Crystal record: NaRbLa2O4 (P-6m2)

NaRbLa2O4 was built from CsRbLa2O4 (P-6m2) by replacing Cs by Na.

How was it computed?
The geometry is from PBEsol (VASP, 520 eV cutoff) under symmetry constraints. Single-point runs followed with G0W0@r2SCAN (VASP). Values from the machine-learned potential MACE-MPA-0 follow a separate relaxation.

Computing times, on virtual CPUs of a shared Intel Xeon server
Method | k-points | One run
PBEsol (VASP) | 8×8×2 | 90 s on 1 CPU
r2SCAN (VASP) | 8×8×2 | 3.9 min on 1 CPU
OFR2 (VASP) | 8×8×2 | 2 min on 1 CPU
DSH (VASP) | 4×4×1 | 5.7 min on 1 CPU
HSE06 (VASP) | 4×4×1 | 4.8 min on 1 CPU
G0W0@r2SCAN (VASP) | 6×6×2 | 12 min on 16 CPUs
evGW@r2SCAN (VASP) | 3×3×1 | 5 min on 4 CPUs
MACE-MPA-0 | n/a | under 1 s on 1 CPU
One run is the wall time to compute the 8-atom cell from scratch, at fixed geometry with those k-points, plus any analysis of its bands, orbitals and charges, which differs between methods. One run of DSH (VASP) leaves out the run for its permittivity.

The G0W0@r2SCAN gap is rough, as its basis and k-mesh aren't fully converged.

Where are the atoms?
The crystal is hexagonal (P-6m2). Its primitive cell in extended XYZ format, in Å:
8
Lattice="3.1756 0 -1.8334 -3.1756 0 -1.8334 0 12.2257 0" pbc="T T T"
O 0 4.051 0
O 0 8.175 0
O -1.059 1.664 -1.833
O -1.059 10.562 -1.833
Rb -1.059 6.113 -1.833
Na 0 0 0
La 1.059 2.854 -1.833
La 1.059 9.372 -1.833

Rb has 6 O at 2.96 Å; Na has 6 O at 2.69 Å; La has 6 O at 2.43 Å.

What is known of its stability?
At 0 K, PBEsol finds it unstable against strain.

What does the calculation predict?
Band gap (eV): PBEsol gives 3.55, G0W0@r2SCAN gives 5.08
Formation energy (eV/atom): PBEsol gives −2.678, MACE-MPA-0 gives −2.750
Volume per atom (Å³): PBEsol gives 17.80, MACE-MPA-0 gives 18.56
Harmonic-mean electron mass (m_e): PBEsol gives 0.482
Highest TO phonon at Γ (cm⁻¹): PBEsol gives 436, MACE-MPA-0 gives 470

In PBEsol the gap is indirect; the valence edge is mainly O p. evGW@r2SCAN tends to overestimate gaps. The self-consistent evGW@r2SCAN in the program VASP gives a band gap of 5.86 eV. LDA in the program GPAW has no result, as it didn't converge within the allowed steps.